Computed properties of InAlGa4N4P2 (Cm)

This crystal was built from InGa5N4P2 (Cm; itself made from GaN by substitution) by replacing 20% of the Ga by Al in an ordered pattern.

The DFT code relaxed the cell in PBE, with the DFT code's soft PAW datasets, plane waves to 420 eV, Gaussian smearing of 0.02 eV. A copy was also relaxed with the machine-learned potential PET-MAD-S 1.6+D3(BJ).

Computing times, on virtual CPUs of a shared Intel Xeon (Granite Rapids) server
Method | k-points | One run
PBE | 7×5×7 | 3.3 min on 1 CPU
r2SCAN | 7×5×7 | 2.5 min on 1 CPU
HSE03 | 4×3×4 | 2.5 min on 4 CPUs
PET-MAD-S 1.6+D3(BJ) | n/a | 1 s on 1 CPU
One run is the wall time to compute the 12-atom cell from scratch, at fixed geometry with those k-points, plus any analysis of its bands, orbitals and charges, which differs between methods.

The formation energy's elemental references include orthorhombic P.

data_InAlGa4N4P2
_symmetry_space_group_name_H-M 'Cm'
_symmetry_Int_Tables_number 8
_cell_length_a 18.3
_cell_length_b 3.489
_cell_length_c 5.672
_cell_angle_alpha 90
_cell_angle_beta 90.17
_cell_angle_gamma 90
loop_
_atom_site_label
_atom_site_fract_x
_atom_site_fract_y
_atom_site_fract_z
N1 0.5501 0 0.1391
N2 0.2108 0 0.1357
N3 0.9027 0 0.1168
N4 0.4479 0 0.6146
P1 0.104 0 0.6385
P2 0.7869 0 0.6037
Al1 0.5412 0 0.4737
Ga1 0.1049 0 0.0492
Ga2 0.2175 0 0.4768
Ga3 0.9063 0 0.4764
Ga4 0.4493 0 0.9836
In1 0.7784 0 0.0419

Al has 2 N at 1.89 to 1.91 and 2 P at 2.29 Å; In has 3 N at 2.20 to 2.31 and 1 P at 2.49 Å.

Formation energy (eV/atom): PBE gives −0.270, PET-MAD-S 1.6+D3(BJ) gives −0.474
Volume per atom (Å³): PBE gives 15.09, PET-MAD-S 1.6+D3(BJ) gives 14.47
Bulk modulus (GPa): PET-MAD-S 1.6+D3(BJ) gives 134

It has no band gap in PBE.

At 0 K, PET-MAD-S 1.6+D3(BJ) finds no imaginary vibration in a supercell of 24 atoms. Its PBE energy of mixing from InGa5N4P2 and InAl5N4P2 in the Cm structure is +7 meV/atom.